Computed properties of NiFe8Pt (Cmmm)

NiFe8Pt was built from MnFe8Co (Cmmm; itself made from MnFe4 by substitution) by replacing Co by Pt, then replacing Mn by Ni.

Method
PBEsol: plane-wave DFT (VASP), gave the structure
PET-OMat-S: machine-learned potential, relaxed for itself

Computing times, on virtual CPUs of a shared Intel Xeon server
Method | k-points | One run
PBEsol (VASP) | 11×8×8 | not given
PET-OMat-S | n/a | under 1 s on 1 CPU
PBEsol+DMFT (w2dynamics) | 12×10×10 | 20 min on 16 CPUs
One run is the wall time to compute the 10-atom cell from scratch, at fixed geometry with those k-points, plus any analysis of its bands, orbitals and charges, which differs between methods. DMFT's k-points and times are for primitive cells, which can have fewer atoms, and one run covers its bands and all the iterations of its loop.

The density of states is a broadened average over interpolated bands, and can be 20% or more from the value at the Fermi level itself. The spins were started parallel, and another order may lie lower.

Structure
The crystal is orthorhombic, Cmmm (No. 65), with a = 4.012 Å, b = 19.893 Å, c = 2.867 Å. Its sites are Ni 2a (0, 0, 0); Fe 4j (0, 0.1020, 1/2), 4j (0, 0.2983, 1/2), 4i (0, 0.3941, 0), 4i (0, 0.2006, 0); Pt 2c (0, 1/2, 1/2).

Stability
At 0 K, PET-OMat-S finds a vibration that is very soft or unstable.

Properties
Property | PBEsol | PET-OMat-S
Formation energy (eV/atom) | 0.004 | −0.023
Spin moment per atom (μB) | 1.94 | n/a
Volume per atom (Å³) | 11.44 | 12.03
Bulk modulus (GPa) | n/a | 164
Density of states at E_F (states/eV per atom) | 1.06 | n/a

It has no band gap in PBEsol, and the states at the Fermi level are mainly Fe d. Dynamical mean-field theory (PBEsol+DMFT in w2dynamics; U = 6.6 eV and J = 0.82 eV on Fe d; U = 8.5 eV and J = 0.93 eV on Ni d) describes the paramagnet at 600 K. Such results depend on U and J. The paramagnet is a bad metal, in which d electrons of Fe scatter too strongly to form quasiparticles, so it has no mass enhancement. It has unscreened d moments of up to 2.1 μB.